Computed properties of SbPS2Se2 (P1)

SbPS2Se2 was derived from InPS2Se2 (P1) by replacing In by Sb.

Method
We optimised the atoms and lattice with plane-wave PBEsol in our DFT code. We then ran G0W0@r2SCAN (VASP) and TASK (GPAW) on the result.

Computing times, on virtual CPUs of a shared AMD EPYC server
Method | k-points | One run
PBEsol (our DFT code) | 6×6×6 | 88 s on 1 CPU
TASK (GPAW) | 6×6×6 | not given
DD-r2SCANH (our DFT code) | 3×3×3 | 80 s on 1 CPU
G0W0@r2SCAN (VASP) | 4×4×6 | not given
evGW0@r2SCAN (VASP) | 3×3×4 | not given
One run is the wall time to compute the 6-atom cell from scratch, at fixed geometry with those k-points, plus any analysis of its bands, orbitals and charges, which differs between methods. One run of DD-r2SCANH (our DFT code) leaves out the run for its permittivity.

The cell's proportions changed by 62% as it relaxed. The G0W0@r2SCAN k-mesh misses a band edge, which was reached by a step of 0.54 eV along the PBEsol bands. Spin-orbit coupling is left out of the properties listed below, though the crystal holds Sb. The formation energy's elemental references include orthorhombic P and the S8 molecule. TASK is a meta-GGA for band gaps, whose exchange depends strongly on the kinetic energy density, with LDA correlation.

Structure
The crystal is triclinic (P1). Its primitive cell in JSON:
{"lattice_angstrom": [[7.3798, -0.128, 0.0306], [-0.0613, 5.7054, -0.0314], [-3.6686, -2.7178, 3.6285]], "species": ["P", "S", "S", "Se", "Se", "Sb"], "fractional": [[0.7354, 0.2264, 0.456], [0.0532, 0.1537, 0.7501], [0.7354, 0.2774, 0.1367], [0.3969, 0.8298, 0.1474], [0.7229, 0.6172, 0.7947], [0.1243, 0.1171, 0.215]]}

Properties
Property | Method and value
Band gap (eV) | PBEsol gives 0.89, G0W0@r2SCAN gives 1.82, TASK gives 1.69
Formation energy (eV/atom) | PBEsol gives −0.142
Volume per atom (Å³) | PBEsol gives 25.46
Bulk modulus (GPa) | PBEsol gives 17

In PBEsol the gap is indirect; the valence edge is mainly Se p and S p. The self-consistent evGW0@r2SCAN in the program VASP gives a band gap of 1.91 eV. Local-orbital rev-vdW-DF2 in the program CP2K has no result, as it relaxes the crystal to another structure. r2SCAN in our DFT code has no result, as it relaxes the crystal to another structure. The cohesive energies that follow leave out zero-point motion and spin-orbit coupling. Auxiliary-field quantum Monte Carlo (AFQMC, in our DFT code with VASP) gives a cohesive energy of 3.07 ± 0.08 eV/atom at the PBEsol geometry, while PBEsol gives 3.43, r2SCAN gives 2.99, Hartree-Fock gives 0.98 and the RPA on Hartree-Fock's orbitals gives 2.56.

Stability
At 0 K, PBEsol finds no imaginary vibration at the zone centre.